Relaxed structures: RuCoNi2Al4

In RuCoNi2Al4, a fraction x of the Ru atoms was replaced by Ir. Every composition used one cell of 16 atoms with 2 of these sites, and the atoms and the lattice relaxed.

RuCoNi2Al4 (Pmm2), relaxed in PBEsol (VASP):
{"group": "Pmm2", "cell": {"a": 2.973, "b": 4.023, "c": 8.044}, "sites": [["Al", "1a", 0, 0, 0.0044], ["Al", "1a", 0, 0, 0.4965], ["Al", "1b", 0, 0.5, 0.2531], ["Al", "1b", 0, 0.5, 0.7453], ["Co", "1d", 0.5, 0.5, 0.4919], ["Ni", "1c", 0.5, 0, 0.2495], ["Ni", "1d", 0.5, 0.5, 0.007], ["Ru", "1c", 0.5, 0, 0.7524]]}

IrCoNi2Al4 (Pmm2), relaxed in PBEsol (VASP):
{"group": "Pmm2", "cell": {"a": 2.876, "b": 4.112, "c": 8.21}, "sites": [["Al", "1a", 0, 0, 0.01], ["Al", "1a", 0, 0, 0.4924], ["Al", "1b", 0, 0.5, 0.2519], ["Al", "1b", 0, 0.5, 0.7451], ["Co", "1d", 0.5, 0.5, 0.4968], ["Ir", "1c", 0.5, 0, 0.7515], ["Ni", "1c", 0.5, 0, 0.2528], ["Ni", "1d", 0.5, 0.5, 0.9995]]}
